Relaxed structures: AgHg2I5

One point defect at a time was put into AgHg2I5: Ag vacancy; Hg-on-I antisite (site 4 of 5); I interstitial. The perfect cell has 32 atoms. Its lattice was held, and the atoms relaxed.

AgHg2I5 (P1), relaxed in PBEsol:
32
Lattice="-6.9527 4.8512 -7.1633 7.2614 5.1184 -7.0279 -5.801 -8.1855 -7.1063" pbc="T T T"
Hg -5.128 -0.577 -17.189
Hg -2.15 6.008 -17.183
I -3.466 1.763 -16.676
I -6.79 -0.881 -15.078
I 0.317 -0.747 -15.01
I -0.006 3.572 -14.399
Ag -2.732 3.301 -14.219
Ag 0.245 9.886 -14.214
I -3.957 1.65 -12.401
I -0.979 8.235 -12.396
Hg -9.162 -3.062 -11.915
Hg -6.184 3.524 -11.91
Hg -2.054 -2.928 -11.848
Hg 0.923 3.657 -11.842
I -7.514 -0.819 -11.235
I -0.407 -0.686 -11.167
I -4.537 5.766 -11.23
I 2.57 5.899 -11.162
Hg -5.282 -5.562 -10.093
Hg -2.305 1.023 -10.088
I -3.621 -3.222 -9.581
I -7.75 3.23 -9.643
I -0.643 3.363 -9.575
I -3.967 0.719 -7.977
I 3.14 0.853 -7.909
I -4.29 5.039 -7.365
I -0.16 -1.413 -7.303
I 2.817 5.172 -7.298
Ag -2.887 -1.684 -7.123
Ag 0.091 4.901 -7.118
I -4.111 -3.335 -5.306
I -1.134 3.25 -5.3

A neutral Ag vacancy in AgHg2I5 (P1), 32-atom cell, relaxed in PBEsol:
31
Lattice="-6.9527 4.8512 -7.1633 7.2614 5.1184 -7.0279 -5.801 -8.1855 -7.1063" pbc="T T T"
Hg -5.202 -0.388 -17.42
Hg -2.203 6.178 -17.173
I -3.549 1.976 -16.926
I -0.015 -0.648 -15.39
I -6.588 -0.748 -15.09
Ag -2.765 3.277 -14.363
I -0.055 3.747 -14.438
I -3.127 -2.638 -14.14
I -3.918 1.658 -12.462
I -1.063 8.16 -12.526
Hg -8.902 -3.052 -11.957
Hg -6.246 3.46 -11.902
Hg 0.903 3.9 -11.888
Hg -1.993 -3.11 -11.652
I -7.577 -0.606 -11.356
I -0.395 -0.762 -11.098
I 2.61 5.999 -11.078
Hg -2.294 1.02 -10.169
I -0.78 3.506 -9.682
I -7.613 3.16 -9.538
I -3.526 -3.619 -9.408
Hg -4.771 -6.485 -8.925
I -3.826 0.682 -7.951
I 3.036 0.861 -7.954
I -4.284 4.873 -7.416
Ag -2.902 -1.838 -7.277
I -0.151 -1.663 -7.312
Ag -0.021 4.899 -7.249
I -4.218 -3.22 -5.265
I -0.959 3.388 -5.194
I 2.189 1.001 -4.286

A neutral Hg-on-I antisite (site 4 of 5) in AgHg2I5 (P1), 32-atom cell, relaxed in PBEsol:
32
Lattice="-6.9527 4.8512 -7.1633 7.2614 5.1184 -7.0279 -5.801 -8.1855 -7.1063" pbc="T T T"
Hg -2.079 5.921 -17.075
I -3.541 1.323 -16.564
I -7.068 -0.71 -15.088
I -0.055 3.336 -14.703
Ag -2.811 3.084 -14.407
I -3.195 -2.57 -14.327
Ag 0.235 9.718 -14.253
Ag -5.881 -2.837 -13.822
I -1.183 8.328 -12.364
I -3.91 1.697 -12.274
Hg 0.87 3.353 -12.158
I 2.367 5.979 -11.995
Hg -1.863 -2.55 -11.91
Hg -9.39 -3.361 -11.807
Hg -6.022 3.54 -11.846
I -7.734 -0.991 -11.384
I -0.304 -0.373 -11.149
I -4.426 5.826 -11.141
Hg 0.451 6.959 -10.1
Hg -5.142 -5.459 -10.038
I -0.507 3.888 -9.827
I -3.756 -2.858 -9.743
Hg -2.165 1.429 -9.731
I -6.673 -5.874 -7.849
I 3.18 0.781 -7.841
Hg -3.376 0.743 -7.418
I -4.267 4.499 -7.327
Ag -2.703 -2.183 -7.236
I -0.235 -1.089 -7.19
I -4.108 -3.487 -5.289
I -1.046 3.274 -5.246
I -0.884 -1.598 -2.567

A neutral I interstitial in AgHg2I5 (P1), 32-atom cell, spin-polarized, relaxed in PBEsol:
33
Lattice="-6.9527 4.8512 -7.1633 7.2614 5.1184 -7.0279 -5.801 -8.1855 -7.1063" pbc="T T T"
Hg -4.654 -0.552 -17.361
I -2.945 1.662 -16.667
I 0.122 -0.818 -15.073
I -5.928 -1.099 -14.95
I -0.355 4.334 -14.356
Ag -2.982 3.617 -14.268
I -4.22 2.005 -12.452
I -0.568 8.237 -12.346
Hg -9.135 -2.961 -12.143
Hg 0.998 3.854 -12.024
Hg -6.446 3.875 -11.766
I -7.732 -0.49 -11.689
Hg -2.186 -3.11 -11.405
I -0.714 -0.62 -11.301
I 2.941 5.59 -10.929
Hg -2.478 1.237 -10.26
Hg 4.492 1.267 -10.321
Hg -5.591 -5.25 -10.169
I -4.9 -2.476 -10.06
I -0.744 3.512 -9.807
I -7.884 3.117 -9.54
I -1.727 -4.1 -8.845
I 2.573 0.702 -8.498
I -4.034 0.813 -8.055
Ag -3.103 -1.838 -7.894
I -4.26 5.193 -7.587
Ag 0.325 4.4 -7.26
I -0.544 -0.756 -7.114
I 3.04 4.492 -6.89
I -4.364 -3.294 -5.705
I -1.349 3.105 -5.513
I 2.203 1.234 -4.058
Ag -0.004 0.017 -0.069
